Relaxed structures: Cu2NiPbS4

A uniaxial stress strained Cu2NiPbS4 along [001]. Positive strain is tensile. The atoms and the rest of the lattice relaxed, so that the only stress is the imposed one.

Cu2NiPbS4 (I-4), relaxed in revTPSS (VASP):
{"group": "I-4", "cell": {"a": 5.545, "c": 10.225}, "sites": [["Cu", "2a", 0, 0, 0], ["Cu", "2c", 0, 0.5, 0.25], ["Ni", "2b", 0, 0, 0.5], ["Pb", "2d", 0, 0.5, 0.75], ["S", "8g", 0.2074, 0.7224, 0.3976]]}

Cu2NiPbS4 (I-4), -1.6% uniaxial strain along [001], relaxed in PBEsol (VASP):
{"group": "I-4", "cell": {"a": 5.458, "c": 10.234}, "sites": [["Cu", "2a", 0, 0, 0], ["Cu", "2c", 0, 0.5, 0.25], ["Ni", "2b", 0, 0, 0.5], ["Pb", "2d", 0, 0.5, 0.75], ["S", "8g", 0.2095, 0.7236, 0.3961]]}

Cu2NiPbS4 (I-4), -1.6% uniaxial strain along [001], relaxed in revTPSS (VASP):
{"group": "I-4", "cell": {"a": 5.579, "c": 10.065}, "sites": [["Cu", "2a", 0, 0, 0], ["Cu", "2c", 0, 0.5, 0.25], ["Ni", "2b", 0, 0, 0.5], ["Pb", "2d", 0, 0.5, 0.75], ["S", "8g", 0.2072, 0.7222, 0.3983]]}

Cu2NiPbS4 (I-4), -0.8% uniaxial strain along [001], relaxed in PBEsol (VASP):
{"group": "I-4", "cell": {"a": 5.439, "c": 10.317}, "sites": [["Cu", "2a", 0, 0, 0], ["Cu", "2c", 0, 0.5, 0.25], ["Ni", "2b", 0, 0, 0.5], ["Pb", "2d", 0, 0.5, 0.75], ["S", "8g", 0.2094, 0.7236, 0.3958]]}

Cu2NiPbS4 (I-4), -0.8% uniaxial strain along [001], relaxed in revTPSS (VASP):
{"group": "I-4", "cell": {"a": 5.562, "c": 10.147}, "sites": [["Cu", "2a", 0, 0, 0], ["Cu", "2c", 0, 0.5, 0.25], ["Ni", "2b", 0, 0, 0.5], ["Pb", "2d", 0, 0.5, 0.75], ["S", "8g", 0.2073, 0.7223, 0.398]]}

Cu2NiPbS4 (I-4), +0.8% uniaxial strain along [001], relaxed in PBEsol (VASP):
{"group": "I-4", "cell": {"a": 5.401, "c": 10.484}, "sites": [["Cu", "2a", 0, 0, 0], ["Cu", "2c", 0, 0.5, 0.25], ["Ni", "2b", 0, 0, 0.5], ["Pb", "2d", 0, 0.5, 0.75], ["S", "8g", 0.2097, 0.7241, 0.395]]}

Cu2NiPbS4 (I-4), +0.8% uniaxial strain along [001], relaxed in revTPSS (VASP):
{"group": "I-4", "cell": {"a": 5.527, "c": 10.31}, "sites": [["Cu", "2a", 0, 0, 0], ["Cu", "2c", 0, 0.5, 0.25], ["Ni", "2b", 0, 0, 0.5], ["Pb", "2d", 0, 0.5, 0.75], ["S", "8g", 0.2076, 0.7226, 0.3973]]}

Cu2NiPbS4 (I-4), +1.6% uniaxial strain along [001], relaxed in PBEsol (VASP) (doubtful):
{"group": "I-4", "cell": {"a": 5.383, "c": 10.567}, "sites": [["Cu", "2a", 0, 0, 0], ["Cu", "2c", 0, 0.5, 0.25], ["Ni", "2b", 0, 0, 0.5], ["Pb", "2d", 0, 0.5, 0.75], ["S", "8g", 0.2098, 0.7244, 0.3946]]}

Cu2NiPbS4 (I-4), +1.6% uniaxial strain along [001], relaxed in revTPSS (VASP):
{"group": "I-4", "cell": {"a": 5.508, "c": 10.392}, "sites": [["Cu", "2a", 0, 0, 0], ["Cu", "2c", 0, 0.5, 0.25], ["Ni", "2b", 0, 0, 0.5], ["Pb", "2d", 0, 0.5, 0.75], ["S", "8g", 0.2077, 0.7229, 0.3969]]}

Cu2NiPbS4 (I-4), +1.6% uniaxial strain along [001], other dimensions held, relaxed in PBEsol (VASP):
{"group": "I-4", "cell": {"a": 5.417, "c": 10.567}, "sites": [["Cu", "2a", 0, 0, 0], ["Cu", "2c", 0, 0.5, 0.25], ["Ni", "2b", 0, 0, 0.5], ["Pb", "2d", 0, 0.5, 0.75], ["S", "8g", 0.2095, 0.7244, 0.3949]]}

Cu2NiPbS4 (I-4), +1.6% uniaxial strain along [001], other dimensions held, relaxed in revTPSS (VASP):
{"group": "I-4", "cell": {"a": 5.544, "c": 10.392}, "sites": [["Cu", "2a", 0, 0, 0], ["Cu", "2c", 0, 0.5, 0.25], ["Ni", "2b", 0, 0, 0.5], ["Pb", "2d", 0, 0.5, 0.75], ["S", "8g", 0.2074, 0.7229, 0.3972]]}
